Monoclinic SrFeGe2O6 from first principles

The starting structure is that of CaCuGe2O6 (C2/c), with Cu replaced by Fe, and Ca replaced by Sr.

Method
VASP relaxed the atoms and the lattice in PBE+U, with PBE PAW potentials (O, Fe_pv, Ge_d, Sr_sv), a 520 eV cutoff, Gaussian smearing of 0.05 eV, U = 5.3 eV on Fe d and 3×3×4 k-points along the computed cell's own vectors. r2SCAN was run once at that geometry, with no U, from the same starting spins. The spins are collinear and spin–orbit coupling is left out, so no moment has an orbital part. An atom's moment is the part within a sphere round it, so the atoms' moments needn't add up to the cell's. In a test, such moments on V to Ni lay typically 0.2 to 0.4 μB from measured ordered moments. In a test, a search of spin orders like the one below ended with antiparallel spins for three in four known antiferromagnets, and with parallel ones for seven in eight ferromagnets.

Computing times, on virtual CPUs of a shared server
Method | k-points | Work | Runs | Total CPU time
PBE+U (VASP) | 3×3×4 | 1 cell of 20 atoms, relaxed | 4 | 1.8 h
r2SCAN (VASP) | 3×3×4 | 1 cell of 20 atoms, fixed geometry | 1 | 58 min
A total includes any relaxation, mostly from another method's geometry, and further runs for band edges, spin states, other properties or references, whose cells and meshes can differ.

The PBE+U formation energy is against the pure elements, each relaxed by the same method but with no U on Fe. It includes the fitted corrections of Wang et al. (2021) that the Materials Project uses: −0.687 eV for each O and −2.256 eV for each Fe. In a test on known compounds, such values lay typically 0.05 eV per atom from measured enthalpies, and over 0.18 in one case of ten. It doesn't show whether the crystal is stable against other compounds.

Results
Property | Method and value
Net spin moment of the 20-atom cell | PBE+U gives 8.00 μB, r2SCAN gives 8.03 μB
Formation energy | PBE+U gives −2.336 eV/atom
Volume | PBE+U gives 13.34 Å³ per atom

In PBE+U the state given has parallel spins, and a gap at the computed k-points. Its spins started with sizes of 5 μB on Fe. The crystal was first relaxed from a start with parallel spins, and one other pattern of signs was then tried at that geometry. The first state is the one given. The other had antiparallel spins that cancel, and lay within 1 meV per atom of Fe of it, above or below. So small a difference leaves the true order open. The relaxation kept the symmetry of the atoms and their starting spins. Any distortions of under 0.02 Å were then averaged out.

Structure
The crystal is monoclinic (C2/c). Its 20-atom cell in extended XYZ format, in Å:
20
Lattice="5.2141 -4.7407 0.0883 5.2141 4.7407 0.0883 -1.5267 0 5.3692" pbc="T T T"
O 2.967 0.208 2.63
O 6.697 0.208 0.231
O 5.934 -0.208 2.915
O 2.204 -0.208 5.315
O 2.514 2.416 4.44
O 5.624 2.416 3.79
O 6.387 -2.416 1.105
O 3.278 -2.416 1.756
O 0.924 -0.815 0.757
O 8.74 -0.815 2.104
O 7.977 0.815 4.789
O 0.161 0.815 3.442
Fe 4.832 -3.874 1.431
Fe 4.069 3.874 4.115
Ge 2.614 -0.91 1.199
Ge 7.051 -0.91 1.662
Ge 6.288 0.91 4.347
Ge 1.85 0.91 3.883
Sr 4.832 1.823 1.431
Sr 4.069 -1.823 4.115

Spin moments in μB, in the same order of atoms:
PBE+U: 0.00 0.00 0.00 0.00 0.02 0.02 0.02 0.02 0.03 0.03 0.03 0.03 3.76 3.76 0.01 0.01 0.01 0.01 0.00 0.00
r2SCAN: 0.00 0.00 0.00 0.00 0.04 0.04 0.04 0.04 0.06 0.06 0.06 0.06 3.67 3.67 0.01 0.01 0.01 0.01 0.00 0.00